Relaxed structures: In2GaAlO6

One point defect at a time was put into In2GaAlO6: Al-on-In antisite (6-fold site); Al-on-In antisite (4-fold site). The perfect cell has 30 atoms. Its lattice was held, and the atoms relaxed.

A neutral Al-on-In antisite (6-fold site) in In2GaAlO6 (Cm), 30-atom cell, relaxed in PBE (VASP):
30
Lattice="3.2382 6.0295 -0.0005 -4.8572 0.8959 6.2482 4.8572 0.8959 6.2482" pbc="T T T"
Al -0.031 1.344 1.174
O 3.247 5.603 1.751
Ga 1.565 4.412 1.942
O 0.04 2.906 2.116
Al 3.238 2.675 3.936
O 1.829 4.06 3.908
O 4.662 4.09 3.901
O -1.609 1.379 4.176
O 1.812 1.488 4.168
In 0.047 2.75 4.346
In 4.86 5.774 5.189
In 1.667 5.692 5.259
O -0.003 4.986 6.215
O 6.431 5.006 6.27
O 3.298 5.128 6.345
O -3.258 2.187 6.507
O 0.025 2.168 6.525
O 3.231 2.225 6.601
Al -1.622 2.156 7.383
Al 1.65 2.216 7.444
O 1.587 6.524 8.109
Ga 0.017 5.225 8.164
Ga 3.251 5.343 8.249
O 4.867 6.581 8.232
O -1.591 3.678 8.335
O 1.568 3.799 8.342
O 3.22 5.103 10.21
O -0.2 2.403 10.453
In 1.571 3.639 10.57
In 3.204 6.777 11.621

A neutral Al-on-In antisite (4-fold site) in In2GaAlO6 (Cm), 30-atom cell, relaxed in PBE (VASP):
30
Lattice="3.2382 6.0295 -0.0005 -4.8572 0.8959 6.2482 4.8572 0.8959 6.2482" pbc="T T T"
Al -0.003 1.342 1.14
O 3.252 5.651 1.762
Ga 1.621 4.395 1.951
O -0.048 2.899 2.066
O 4.866 4.155 3.923
O 1.598 4.247 3.95
O 1.621 1.363 4.132
In -0.042 2.628 4.295
In 3.246 2.717 4.258
O -1.622 1.128 4.389
Al 1.615 5.578 5.19
In 4.807 5.757 5.335
O 0.219 5.208 6.224
O 3.032 5.194 6.191
O 6.465 5.035 6.284
O -3.243 2.254 6.542
O 0.003 2.304 6.529
O 3.237 2.263 6.496
Al -1.617 2.213 7.411
Al 1.617 2.244 7.387
O 4.831 6.537 7.994
Ga 0.062 5.347 8.189
Ga 3.184 5.291 8.177
O 1.639 6.6 8.21
O -1.626 3.822 8.287
O 1.666 3.788 8.336
O 3.25 4.991 10.216
O 0 2.219 10.397
In 1.646 3.528 10.573
In 3.294 6.622 11.605
